Relaxed structures: Ti3TaCoAl5

One point defect at a time was put into Ti3TaCoAl5: Al vacancy (site 5 of 5); Al-on-Ti antisite (site 2 of 3). The perfect cell has 40 atoms. Its lattice was held, and the atoms relaxed.

A neutral Al vacancy (site 5 of 5) in Ti3TaCoAl5 (P4mm), 40-atom cell, relaxed in r2SCAN:
{"group": "I4mm", "cell": {"a": 5.619, "c": 38.442}, "sites": [["Al", "2a", 0, 0, 0.1075], ["Al", "2a", 0, 0, 0.2139], ["Al", "2a", 0, 0, 0.2887], ["Al", "2a", 0, 0, 0.4975], ["Al", "2a", 0, 0, 0.6075], ["Al", "2a", 0, 0, 0.7139], ["Al", "2a", 0, 0, 0.788], ["Al", "2a", 0, 0, 0.8927], ["Al", "2a", 0, 0, 0.9978], ["Al", "4b", 0, 0.5, 0.1076], ["Al", "4b", 0, 0.5, 0.2139], ["Al", "4b", 0, 0.5, 0.2882], ["Al", "4b", 0, 0.5, 0.3925], ["Al", "4b", 0, 0.5, 0.4978], ["Co", "8c", 0.2496, 0.2496, 0.251], ["Ta", "8c", 0.2499, 0.2499, 0.5524], ["Ti", "8c", 0.2485, 0.2485, 0.8402], ["Ti", "8c", 0.249, 0.249, 0.9449], ["Ti", "8c", 0.2499, 0.2499, 0.1615]]}

A neutral Al vacancy (site 5 of 5) in Ti3TaCoAl5 (P4mm), 40-atom cell, relaxed in PBEsol:
{"group": "I4mm", "cell": {"a": 5.598, "c": 38.22}, "sites": [["Al", "2a", 0, 0, 0.1075], ["Al", "2a", 0, 0, 0.2138], ["Al", "2a", 0, 0, 0.2889], ["Al", "2a", 0, 0, 0.4973], ["Al", "2a", 0, 0, 0.6076], ["Al", "2a", 0, 0, 0.7138], ["Al", "2a", 0, 0, 0.7884], ["Al", "2a", 0, 0, 0.8927], ["Al", "2a", 0, 0, 0.9975], ["Al", "4b", 0, 0.5, 0.1076], ["Al", "4b", 0, 0.5, 0.2138], ["Al", "4b", 0, 0.5, 0.2886], ["Al", "4b", 0, 0.5, 0.3925], ["Al", "4b", 0, 0.5, 0.4975], ["Co", "8c", 0.2497, 0.2497, 0.2511], ["Ta", "8c", 0.2499, 0.2499, 0.5524], ["Ti", "8c", 0.2492, 0.2492, 0.8407], ["Ti", "8c", 0.2496, 0.2496, 0.9445], ["Ti", "8c", 0.2499, 0.2499, 0.1613]]}

A neutral Al-on-Ti antisite (site 2 of 3) in Ti3TaCoAl5 (P4mm), 40-atom cell, relaxed in r2SCAN:
{"group": "I4mm", "cell": {"a": 5.619, "c": 38.442}, "sites": [["Al", "2a", 0, 0, 0.591], ["Al", "8c", 0.2491, 0.2491, 0.9631], ["Al", "8c", 0.2492, 0.2492, 0.143], ["Al", "8c", 0.2493, 0.2493, 0.5374], ["Al", "8c", 0.2498, 0.2498, 0.3577], ["Al", "8c", 0.2499, 0.2499, 0.7487], ["Co", "2a", 0, 0, 0.0001], ["Co", "2a", 0, 0, 0.4988], ["Co", "4b", 0, 0.5, 0.0013], ["Ta", "2a", 0, 0, 0.3025], ["Ta", "2a", 0, 0, 0.8025], ["Ta", "4b", 0, 0.5, 0.3033], ["Ti", "2a", 0, 0, 0.0891], ["Ti", "2a", 0, 0, 0.1967], ["Ti", "2a", 0, 0, 0.4113], ["Ti", "2a", 0, 0, 0.697], ["Ti", "2a", 0, 0, 0.9113], ["Ti", "4b", 0, 0.5, 0.0901], ["Ti", "4b", 0, 0.5, 0.1945], ["Ti", "4b", 0, 0.5, 0.4109]]}

A neutral Al-on-Ti antisite (site 2 of 3) in Ti3TaCoAl5 (P4mm), 40-atom cell, relaxed in PBEsol:
{"group": "I4mm", "cell": {"a": 5.598, "c": 38.22}, "sites": [["Al", "2a", 0, 0, 0.5911], ["Al", "8c", 0.2491, 0.2491, 0.1431], ["Al", "8c", 0.2493, 0.2493, 0.9629], ["Al", "8c", 0.2498, 0.2498, 0.3577], ["Al", "8c", 0.2499, 0.2499, 0.7486], ["Al", "8c", 0.25, 0.25, 0.5376], ["Co", "2a", 0, 0, 0.4989], ["Co", "2a", 0, 0, 0.9999], ["Co", "4b", 0, 0.5, 0.0012], ["Ta", "2a", 0, 0, 0.3026], ["Ta", "2a", 0, 0, 0.8027], ["Ta", "4b", 0, 0.5, 0.3033], ["Ti", "2a", 0, 0, 0.0896], ["Ti", "2a", 0, 0, 0.1965], ["Ti", "2a", 0, 0, 0.411], ["Ti", "2a", 0, 0, 0.6968], ["Ti", "2a", 0, 0, 0.911], ["Ti", "4b", 0, 0.5, 0.0903], ["Ti", "4b", 0, 0.5, 0.1945], ["Ti", "4b", 0, 0.5, 0.4108]]}
